Relaxed structures: ScRh4Ga3

One point defect at a time was put into ScRh4Ga3: Ga vacancy (next to 6 Ga and 8 Rh); Rh-on-Ga antisite (next to 4 Ga, 8 Rh and 2 Sc); Sc-on-Rh antisite (next to 6 Ga, 6 Rh and 2 Sc). The perfect cell has 32 atoms. Its lattice was held, and the atoms relaxed.

A neutral Ga vacancy (next to 6 Ga and 8 Rh) in ScRh4Ga3 (Pmmm), 32-atom cell, relaxed in r2SCAN:
{"group": "Fmmm", "cell": {"a": 8.461, "b": 12.687, "c": 16.893}, "sites": [["Ga", "4b", 0, 0, 0.5], ["Ga", "8h", 0, 0.2467, 0], ["Ga", "16j", 0.25, 0.25, 0.1254], ["Ga", "16n", 0.242, 0, 0.1205], ["Rh", "16k", 0.25, 0.1242, 0.25], ["Rh", "16m", 0, 0.1239, 0.3794], ["Rh", "16m", 0, 0.1264, 0.1201], ["Rh", "16o", 0.2466, 0.1281, 0.5], ["Sc", "8c", 0, 0.25, 0.25], ["Sc", "8i", 0, 0, 0.2499]]}

A neutral Ga vacancy (next to 6 Ga and 8 Rh) in ScRh4Ga3 (Pmmm), 32-atom cell, relaxed in PBEsol:
{"group": "Fmmm", "cell": {"a": 8.415, "b": 12.663, "c": 16.8}, "sites": [["Ga", "4b", 0, 0, 0.5], ["Ga", "8h", 0, 0.2472, 0], ["Ga", "16j", 0.25, 0.25, 0.1256], ["Ga", "16n", 0.2422, 0, 0.1209], ["Rh", "16k", 0.25, 0.1242, 0.25], ["Rh", "16m", 0, 0.1238, 0.3792], ["Rh", "16m", 0, 0.1262, 0.12], ["Rh", "16o", 0.247, 0.1279, 0.5], ["Sc", "8c", 0, 0.25, 0.25], ["Sc", "8i", 0, 0, 0.2497]]}

A neutral Rh-on-Ga antisite (next to 4 Ga, 8 Rh and 2 Sc) in ScRh4Ga3 (Pmmm), 32-atom cell, relaxed in r2SCAN:
{"group": "Fmm2", "cell": {"a": 8.461, "b": 12.687, "c": 16.893}, "sites": [["Ga", "4a", 0, 0, 0.1247], ["Ga", "4a", 0, 0, 0.3737], ["Ga", "4a", 0, 0, 0.8749], ["Ga", "8b", 0.25, 0.25, 0.4975], ["Ga", "8c", 0, 0.2454, 0.6258], ["Ga", "8c", 0, 0.2475, 0.3757], ["Ga", "8d", 0.2384, 0, 0.5045], ["Rh", "4a", 0, 0, 0.6289], ["Rh", "8c", 0, 0.1209, 0.2499], ["Rh", "8c", 0, 0.1212, 0.9985], ["Rh", "8c", 0, 0.132, 0.4994], ["Rh", "8c", 0, 0.1342, 0.7541], ["Rh", "16e", 0.245, 0.1308, 0.1184], ["Rh", "16e", 0.2497, 0.1223, 0.8802], ["Sc", "8b", 0.25, 0.25, 0.2519], ["Sc", "8d", 0.2371, 0, 0.7443]]}

A neutral Rh-on-Ga antisite (next to 4 Ga, 8 Rh and 2 Sc) in ScRh4Ga3 (Pmmm), 32-atom cell, relaxed in PBEsol:
{"group": "Fmm2", "cell": {"a": 8.415, "b": 12.663, "c": 16.8}, "sites": [["Ga", "4a", 0, 0, 0.1249], ["Ga", "4a", 0, 0, 0.3737], ["Ga", "4a", 0, 0, 0.8745], ["Ga", "8b", 0.25, 0.25, 0.4975], ["Ga", "8c", 0, 0.2462, 0.626], ["Ga", "8c", 0, 0.2476, 0.3754], ["Ga", "8d", 0.2384, 0, 0.5046], ["Rh", "4a", 0, 0, 0.6289], ["Rh", "8c", 0, 0.1209, 0.2499], ["Rh", "8c", 0, 0.1212, 0.9986], ["Rh", "8c", 0, 0.1319, 0.4995], ["Rh", "8c", 0, 0.134, 0.7537], ["Rh", "16e", 0.2459, 0.1308, 0.1187], ["Rh", "16e", 0.2496, 0.1222, 0.88], ["Sc", "8b", 0.25, 0.25, 0.252], ["Sc", "8d", 0.2372, 0, 0.7444]]}

A neutral Sc-on-Rh antisite (next to 6 Ga, 6 Rh and 2 Sc) in ScRh4Ga3 (Pmmm), 32-atom cell, relaxed in r2SCAN:
{"group": "Fmm2", "cell": {"a": 8.461, "b": 12.687, "c": 16.893}, "sites": [["Ga", "8c", 0, 0.1233, 0.1253], ["Ga", "8c", 0, 0.1338, 0.6162], ["Ga", "16e", 0.2383, 0.1312, 0.2513], ["Ga", "16e", 0.2488, 0.1229, 0.5009], ["Rh", "4a", 0, 0, 0.0054], ["Rh", "4a", 0, 0, 0.2458], ["Rh", "4a", 0, 0, 0.5053], ["Rh", "8b", 0.25, 0.25, 0.1234], ["Rh", "8b", 0.25, 0.25, 0.3766], ["Rh", "8c", 0, 0.2434, 0.7445], ["Rh", "8c", 0, 0.2437, 0.0032], ["Rh", "8d", 0.243, 0, 0.6292], ["Rh", "8d", 0.2482, 0, 0.8742], ["Sc", "4a", 0, 0, 0.7381], ["Sc", "8c", 0, 0.1248, 0.3769], ["Sc", "8c", 0, 0.1263, 0.8788]]}

A neutral Sc-on-Rh antisite (next to 6 Ga, 6 Rh and 2 Sc) in ScRh4Ga3 (Pmmm), 32-atom cell, relaxed in PBEsol:
{"group": "Fmm2", "cell": {"a": 8.415, "b": 12.663, "c": 16.8}, "sites": [["Ga", "8c", 0, 0.1235, 0.1254], ["Ga", "8c", 0, 0.1333, 0.6167], ["Ga", "16e", 0.2389, 0.1307, 0.2515], ["Ga", "16e", 0.2487, 0.1231, 0.5006], ["Rh", "4a", 0, 0, 0.0053], ["Rh", "4a", 0, 0, 0.2458], ["Rh", "4a", 0, 0, 0.5051], ["Rh", "8b", 0.25, 0.25, 0.1235], ["Rh", "8b", 0.25, 0.25, 0.3765], ["Rh", "8c", 0, 0.2436, 0.7448], ["Rh", "8c", 0, 0.2439, 0.0031], ["Rh", "8d", 0.2431, 0, 0.6289], ["Rh", "8d", 0.2485, 0, 0.8743], ["Sc", "4a", 0, 0, 0.7384], ["Sc", "8c", 0, 0.1249, 0.3768], ["Sc", "8c", 0, 0.1261, 0.8786]]}
